Si3SnGe2 (Cm)

This crystal was derived from SiGe (Cm; itself made from Si by substitution) by replacing 33.3% of the Ge by Sn in an ordered pattern.

GPAW relaxed the cell in PBEsol, with GPAW's PBE PAW data sets, plane waves to 550 eV, Gaussian smearing of 0.02 eV. That geometry also served for r2SCAN (VASP). A copy was also relaxed with the machine-learned potential PET-OMat-S.

Computing times, on virtual CPUs of a shared server
Method | k-points | One run
PBEsol (GPAW) | 7×7×3 | 4.1 min on 6 CPUs
r2SCAN (VASP) | 7×7×3 | not given
PET-OMat-S | n/a | under 1 s on 1 CPU
One run is the wall time to compute the 12-atom cell from scratch, at fixed geometry with those k-points, plus any analysis of its bands, orbitals and charges, which differs between methods.

The crystal is monoclinic (Cm). Its primitive cell in POSCAR format:
Si3SnGe2
1.0
-6.6856 -2.0134 0.0037
-6.6856 2.0134 0.0037
4.868 0 -10.3197
Si Sn Ge
6 2 4
Direct
0.6727 0.6727 0.5867
0.0026 0.0026 0.2444
0.5114 0.5114 0.8725
0.8284 0.8284 0.5405
0.1641 0.1641 0.2106
0.3205 0.3205 0.4192
0.4964 0.4964 0.3761
0.3376 0.3376 0.9157
0.8356 0.8356 0.0535
0.6671 0.6671 0.0889
0.1634 0.1634 0.6974
0 0 0.7446

Property | Method and value
Band gap (eV) | PBEsol gives 0.04, r2SCAN gives 0.32
Formation energy (eV/atom) | PBEsol gives 0.079, PET-OMat-S gives 0.088
Volume per atom (Å³) | PBEsol gives 23.15, PET-OMat-S gives 23.81
Bulk modulus (GPa) | PET-OMat-S gives 64
Harmonic-mean hole mass (m_e) | r2SCAN gives 0.14

At 0 K, PET-OMat-S finds no imaginary vibration in a supercell of 48 atoms. In PBEsol it is unstable against its elements.